Crystal record: Sn2SiS3Se3 (P3m1)

Sn2SiS3Se3 was derived from Sn2GeS3Se3 (P3m1; itself made from SnSe2 by substitution) by replacing Ge by Si.

Our DFT code relaxed the cell in r2SCAN+D3(BJ), with our DFT code's soft PAW datasets, plane waves to 500 eV, Gaussian smearing of 0.02 eV. A copy was also relaxed with the hybrid HSE06+D3(BJ) (our DFT code) and rVV10 (our DFT code).

Computing times, on virtual CPUs of a shared AMD EPYC server
Method | k-points | One run
r2SCAN+D3(BJ) (our DFT code) | 7×7×1 | 27 s on 1 CPU
r2SCAN+D3(BJ) (VASP) | 7×7×1 | not given
rVV10 (our DFT code) | 7×7×1 | 18 s on 1 CPU
r2SCAN+D3(BJ)-ATM (our DFT code) | 7×7×1 | 15 s on 1 CPU
DD-r2SCANH (our DFT code) | 4×4×1 | 57 s on 1 CPU
HSE06+D3(BJ) (our DFT code) | 4×4×1 | 36 s on 1 CPU
One run is the wall time to compute the 9-atom cell from scratch, at fixed geometry with those k-points, plus any analysis of its bands, orbitals and charges, which differs between methods. One run of DD-r2SCANH (our DFT code) leaves out the run for its permittivity. Semilocal runs correct the energies, forces and stresses of HSE06+D3(BJ) (our DFT code) for a coarse k-mesh, and a single run's time leaves them out.

The formation energy's elemental references include the S8 molecule. HSE06+D3(BJ) (our DFT code): In tests on layered crystals, this functional made a layer's own lattice about 1% too small, and put the layers about 3% too close. The HSE06+D3(BJ) k-mesh is coarse, which can put its gap about 0.05 eV off.

The crystal is trigonal (P3m1). Its primitive cell in POSCAR format:
Sn2SiS3Se3
1.0
3.6215 0 0
-1.8107 3.1363 0
0 0 18.2785
S Si Se Sn
3 1 3 2
Direct
0.6667 0.3333 0.2628
0.6667 0.3333 0.5784
0.6667 0.3333 0.9206
0 0 0.3308
0.3333 0.6667 0.0911
0.3333 0.6667 0.4059
0.3333 0.6667 0.7489
0 0 0.0019
0 0 0.6597

Property | r2SCAN+D3(BJ) | HSE06+D3(BJ) | rVV10
Band gap (eV) | 0.70 | 1.11 | 0.35
Formation energy (eV/atom) | −0.459 | −0.488 | −0.331
Volume per atom (Å³) | 23.07 | 21.63 | 23.82
Bulk modulus (GPa) | n/a | 44 | 36
Harmonic-mean electron mass (m_e) | 0.490 | 0.478 | 0.550
Harmonic-mean hole mass (m_e) | 0.57 | 0.55 | 0.63

In r2SCAN+D3(BJ) the gap is indirect; the valence edge is mainly Se p; the conduction edge is mainly Si s, Se p and S p. SCAN+rVV10 in the program VASP has no result, as its relaxation didn't settle in 14 steps.

At 0 K, r2SCAN+D3(BJ) finds no imaginary vibration at the zone centre, though r2SCAN+D3(BJ)-ATM in our DFT code finds a vibration that is very soft or unstable.